Computed properties of Sn2P2IBr (Cm)

Sn2P2IBr was built from SnPI (Cm; itself made from SnS2 by substitution) by replacing 50% of the I by Br in an ordered pattern.

Structure relaxed by PBEsol in our DFT code. Also run on that structure: the hybrid PBE0@PBE (GPAW) and GLLB-SC (GPAW).

Computing times, on virtual CPUs of a shared Intel Xeon (Granite Rapids) server
Method | k-points | One run
PBEsol (our DFT code) | 4×4×4 | not given
GLLB-SC (GPAW) | 4×4×4 | 3.6 min on 2 CPUs
PBE0@PBE (GPAW) | 3×3×2 | 4.3 min on 4 CPUs
One run is the wall time to compute the 12-atom cell from scratch, at fixed geometry with those k-points, plus any analysis of its bands, orbitals and charges, which differs between methods.

Spin-orbit coupling is left out of the properties listed below, though the crystal holds I. The formation energy's elemental references include the Br2 molecule, the I2 molecule and orthorhombic P.

The crystal is monoclinic, Cm (No. 8), with a = 12.942 Å, b = 7.672 Å, c = 8.937 Å, β = 129.3°. Its sites are P 2a (0.3845, 0, 0.198), 4b (0.0994, 0.249, 0.075), 2a (0.8602, 0, 0.560); Sn 2a (0.6061, 0, 0.272), 4b (0.3563, 0.257, 0.353), 2a (0.6173, 0, 0.903); Br 2a (0.3413, 0, 0.581), 2a (0.9292, 0, 0.194); I 4b (0.1750, 0.249, 0.718).

Band gap (eV): PBEsol gives 0.35, PBE0@PBE gives 1.55, GLLB-SC gives 0.93
Formation energy (eV/atom): PBEsol gives −0.136
Volume per atom (Å³): PBEsol gives 28.63
Harmonic-mean electron mass (m_e): PBEsol gives 0.342, GLLB-SC gives 0.367

In PBEsol the gap is nearly direct; the valence edge is mainly P p and I p. The machine-learned potential PET-MAD-S 1.6 has no result, as it relaxes the crystal to another structure.

Its PBEsol energy of mixing from SnPI and SnPBr in the Cm structure is +4 meV/atom.